Relaxed structures: Mo2C

Films of Mo2C with (11-20) faces were cut to different thicknesses. Each has the bulk's composition, and bare surfaces. The in-plane lattice was held at the bulk's, and all atoms relaxed.

Mo2C (R-3m), relaxed in r2SCAN:
{"group": "R-3m", "cell": {"a": 2.978, "c": 14.489}, "sites": [["C", "3a", 0, 0, 0], ["Mo", "6c", 0, 0, 0.2484]]}

Mo2C (R-3m), relaxed in PBEsol:
{"group": "R-3m", "cell": {"a": 2.963, "c": 14.381}, "sites": [["C", "3a", 0, 0, 0], ["Mo", "6c", 0, 0, 0.2484]]}

Mo2C (R-3m), relaxed in r2SCAN+SOC:
{"group": "R-3m", "cell": {"a": 2.979, "c": 14.487}, "sites": [["C", "3a", 0, 0, 0], ["Mo", "6c", 0, 0, 0.2484]]}

The (11-20) surface of Mo2C (R-3m), 5.9 Å film, relaxed in r2SCAN:
12
Lattice="5.1263 0.0034 0 -1.7338 4.8588 0 0 0 17.4443" pbc="T T F"
C -0.867 2.429 6.521
Mo 0.835 1.45 6.62
Mo 2.557 3.412 6.62
C 0 0 7.878
Mo 3.387 1.126 8.027
Mo 0.005 3.736 8.027
Mo 0.872 1.307 9.417
Mo 2.521 3.556 9.417
C -0.867 2.429 9.566
Mo 3.424 0.983 10.824
Mo -0.032 3.879 10.824
C 0 0 10.924

The (11-20) surface of Mo2C (R-3m), 5.9 Å film, relaxed in PBEsol:
12
Lattice="5.0897 -0.0001 0 -1.7247 4.8333 0 0 0 17.4443" pbc="T T F"
C -0.862 2.417 6.518
Mo 0.829 1.407 6.624
Mo 2.536 3.426 6.624
C 0 0 7.9
Mo 3.36 1.141 8.029
Mo 0.005 3.692 8.029
Mo 0.867 1.276 9.415
Mo 2.498 3.558 9.415
C -0.862 2.417 9.544
Mo 3.398 1.009 10.82
Mo -0.033 3.824 10.82
C 0 0 10.927

The (11-20) surface of Mo2C (R-3m), 5.9 Å film, relaxed in r2SCAN+SOC:
12
Lattice="5.1263 0.0033 0 -1.7339 4.8592 0 0 0 17.4443" pbc="T T F"
C -0.867 2.43 6.52
Mo 0.835 1.448 6.621
Mo 2.557 3.414 6.621
C 0 0 7.879
Mo 3.387 1.127 8.026
Mo 0.005 3.735 8.026
Mo 0.872 1.306 9.418
Mo 2.52 3.557 9.418
C -0.867 2.43 9.565
Mo 3.424 0.985 10.823
Mo -0.032 3.878 10.823
C 0 0 10.924

The (11-20) surface of Mo2C (R-3m), 7.4 Å film, relaxed in r2SCAN:
15
Lattice="5.1263 0.0034 0 -1.7338 4.8588 0 0 0 18.9257" pbc="T T F"
C -0.867 2.429 6.46
Mo 0.813 1.382 6.625
Mo 2.58 3.48 6.625
C 0 0 7.925
Mo 3.367 1.208 7.992
Mo 0.025 3.654 7.992
Mo 0.863 1.234 9.463
C -0.867 2.429 9.463
Mo 2.529 3.629 9.463
Mo 3.367 1.208 10.934
Mo 0.025 3.654 10.934
C 0 0 11.001
Mo 0.813 1.382 12.301
Mo 2.58 3.48 12.301
C -0.867 2.429 12.465

The (11-20) surface of Mo2C (R-3m), 7.4 Å film, relaxed in PBEsol:
15
Lattice="5.0897 -0.0001 0 -1.7247 4.8333 0 0 0 18.9257" pbc="T T F"
C -0.862 2.417 6.476
Mo 0.816 1.362 6.637
Mo 2.549 3.471 6.637
C 0 0 7.938
Mo 3.346 1.197 7.999
Mo 0.019 3.636 7.999
Mo 0.853 1.226 9.463
C -0.862 2.417 9.463
Mo 2.512 3.608 9.463
Mo 3.346 1.197 10.927
Mo 0.019 3.636 10.927
C 0 0 10.988
Mo 0.816 1.362 12.288
Mo 2.549 3.471 12.288
C -0.862 2.417 12.449

The (11-20) surface of Mo2C (R-3m), 7.4 Å film, relaxed in r2SCAN+SOC:
15
Lattice="5.1263 0.0033 0 -1.7339 4.8592 0 0 0 18.9257" pbc="T T F"
C -0.867 2.43 6.46
Mo 0.813 1.383 6.625
Mo 2.579 3.48 6.625
C 0 0 7.925
Mo 3.367 1.208 7.991
Mo 0.025 3.655 7.991
Mo 0.863 1.235 9.463
C -0.867 2.43 9.463
Mo 2.53 3.627 9.463
Mo 3.367 1.208 10.935
Mo 0.025 3.655 10.935
C 0 0 11.001
Mo 0.813 1.383 12.301
Mo 2.579 3.48 12.301
C -0.867 2.43 12.466

The (11-20) surface of Mo2C (R-3m), 8.9 Å film, relaxed in r2SCAN:
18
Lattice="5.1263 0.0034 0 -1.7338 4.8588 0 0 0 20.4072" pbc="T T F"
C -0.867 2.429 6.481
Mo 0.825 1.399 6.614
Mo 2.567 3.463 6.614
C 0 0 7.915
Mo 3.365 1.194 7.99
Mo 0.028 3.669 7.99
Mo 0.858 1.264 9.435
Mo 2.535 3.598 9.435
C -0.867 2.429 9.488
C 0 0 10.919
Mo 3.402 1.169 10.972
Mo -0.009 3.693 10.972
Mo 0.895 1.239 12.417
Mo 2.498 3.623 12.417
C -0.867 2.429 12.492
Mo 3.434 1.033 13.793
Mo -0.042 3.829 13.793
C 0 0 13.926

The (11-20) surface of Mo2C (R-3m), 8.9 Å film, relaxed in PBEsol:
18
Lattice="5.0897 -0.0001 0 -1.7247 4.8333 0 0 0 20.4072" pbc="T T F"
C -0.862 2.417 6.497
Mo 0.827 1.377 6.632
Mo 2.538 3.456 6.632
C 0 0 7.935
Mo 3.343 1.187 8.002
Mo 0.022 3.646 8.002
Mo 0.851 1.251 9.444
Mo 2.514 3.583 9.444
C -0.862 2.417 9.486
C 0 0 10.921
Mo 3.376 1.166 10.963
Mo -0.011 3.667 10.963
Mo 0.884 1.229 12.405
Mo 2.481 3.604 12.405
C -0.862 2.417 12.472
Mo 3.4 1.04 13.776
Mo -0.035 3.793 13.776
C 0 0 13.91

The (11-20) surface of Mo2C (R-3m), 8.9 Å film, relaxed in r2SCAN+SOC:
18
Lattice="5.1263 0.0033 0 -1.7339 4.8592 0 0 0 20.4072" pbc="T T F"
C -0.867 2.43 6.479
Mo 0.826 1.401 6.614
Mo 2.567 3.461 6.614
C 0 0 7.914
Mo 3.366 1.194 7.99
Mo 0.027 3.669 7.99
Mo 0.858 1.263 9.436
Mo 2.535 3.599 9.436
C -0.867 2.43 9.488
C 0 0 10.919
Mo 3.402 1.17 10.971
Mo -0.009 3.693 10.971
Mo 0.893 1.239 12.417
Mo 2.499 3.623 12.417
C -0.867 2.43 12.493
Mo 3.434 1.032 13.793
Mo -0.041 3.831 13.793
C 0 0 13.929

The (11-20) surface of Mo2C (R-3m), 10.4 Å film, relaxed in r2SCAN:
21
Lattice="5.1263 0.0034 0 -1.7338 4.8588 0 0 0 21.8886" pbc="T T F"
C -0.867 2.429 6.456
Mo 0.813 1.379 6.612
Mo 2.579 3.483 6.612
C 0 0 7.922
Mo 3.361 1.211 7.974
Mo 0.031 3.651 7.974
Mo 0.869 1.25 9.443
Mo 2.523 3.612 9.443
C -0.867 2.429 9.471
C 0 0 10.944
Mo 3.4 1.194 10.944
Mo -0.008 3.668 10.944
Mo 0.869 1.25 12.446
C -0.867 2.429 12.418
Mo 2.523 3.612 12.446
Mo 3.361 1.211 13.915
Mo 0.031 3.651 13.915
C 0 0 13.967
Mo 0.813 1.379 15.276
Mo 2.579 3.483 15.276
C -0.867 2.429 15.432

The (11-20) surface of Mo2C (R-3m), 10.4 Å film, relaxed in PBEsol:
21
Lattice="5.0897 -0.0001 0 -1.7247 4.8333 0 0 0 21.8886" pbc="T T F"
C -0.862 2.417 6.475
Mo 0.818 1.36 6.632
Mo 2.547 3.474 6.632
C 0 0 7.944
Mo 3.342 1.202 7.99
Mo 0.023 3.631 7.99
Mo 0.859 1.239 9.452
C -0.862 2.417 9.476
Mo 2.506 3.595 9.452
C 0 0 10.944
Mo 3.371 1.186 10.944
Mo -0.006 3.647 10.944
Mo 0.859 1.239 12.436
C -0.862 2.417 12.413
Mo 2.506 3.595 12.436
C 0 0 13.945
Mo 3.342 1.202 13.899
Mo 0.023 3.631 13.899
Mo 0.818 1.36 15.256
Mo 2.547 3.474 15.256
C -0.862 2.417 15.413

The (11-20) surface of Mo2C (R-3m), 10.4 Å film, relaxed in r2SCAN+SOC:
21
Lattice="5.1263 0.0033 0 -1.7339 4.8592 0 0 0 21.8886" pbc="T T F"
C -0.867 2.43 6.455
Mo 0.813 1.38 6.613
Mo 2.579 3.483 6.613
C 0 0 7.922
Mo 3.362 1.211 7.974
Mo 0.031 3.652 7.974
Mo 0.869 1.25 9.443
Mo 2.523 3.613 9.443
C -0.867 2.43 9.471
C 0 0 10.944
Mo 3.401 1.194 10.944
Mo -0.008 3.668 10.944
Mo 0.869 1.25 12.446
C -0.867 2.43 12.418
Mo 2.523 3.613 12.446
Mo 3.362 1.211 13.915
Mo 0.031 3.652 13.915
C 0 0 13.967
Mo 0.813 1.38 15.276
Mo 2.579 3.483 15.276
C -0.867 2.43 15.433
